Computed properties of CsKP2O4 (C2)

CsKP2O4 was built from CsSbO2 (C2/c) by replacing 50% of the Cs by K in an ordered pattern, then replacing Sb by P.

Our DFT code relaxed the cell in r2SCAN, with our DFT code's soft PAW datasets, plane waves to 500 eV, Gaussian smearing of 0.02 eV. That geometry also served for the hybrid HSE06 (our DFT code). A copy was also relaxed with PBEsol (our DFT code).

Computing times, on virtual CPUs of a shared AMD EPYC server
Method | k-points | One run
r2SCAN (our DFT code) | 5×5×6 | 75 s on 1 CPU
PBEsol (our DFT code) | 5×5×6 | 50 s on 1 CPU
r2SCAN+D3(BJ) (our DFT code) | 5×5×6 | 43 s on 1 CPU
TASK (VASP) | 5×5×6 | not given
HSE06 (our DFT code) | 3×3×3 | 43 s on 1 CPU
r2SCANh (our DFT code) | 3×3×3 | 50 s on 1 CPU
One run is the wall time to compute the 8-atom cell from scratch, at fixed geometry with those k-points, plus any analysis of its bands, orbitals and charges, which differs between methods.

A machine-learned potential finds that this structure, once disturbed, distorts and gains at least 135 meV per atom. The formation energy's elemental references include orthorhombic P.

The crystal is monoclinic (C2). Its primitive cell in JSON:
{"lattice_angstrom": [[3.5304, -4.8877, 0.1373], [3.5304, 4.8877, 0.1373], [-2.3987, 0.0, 4.3066]], "species": ["O", "O", "O", "O", "P", "P", "K", "Cs"], "fractional": [[0.6992, 0.6297, 0.1954], [0.2935, 0.3752, 0.8007], [0.3703, 0.3008, 0.3046], [0.6248, 0.7065, 0.6993], [0.4383, 0.5617, 0.25], [0.5564, 0.4436, 0.75], [0.8497, 0.1503, 0.25], [0.1677, 0.8323, 0.75]]}

Band gap (eV): r2SCAN gives 3.20, HSE06 gives 4.00, PBEsol gives 2.77
Formation energy (eV/atom): r2SCAN gives −1.801, PBEsol gives −1.750
Volume per atom (Å³): r2SCAN gives 18.98, PBEsol gives 18.68
Harmonic-mean electron mass (m_e): PBEsol gives 1.168

In r2SCAN the gap is indirect; the valence edge is mainly O p and P p. The machine-learned potential SevenNet-0 has no result, as its cell changes shape by over a third as it relaxes.

At 0 K, r2SCAN finds it unstable, with imaginary vibration at the zone centre (down to 198i cm⁻¹).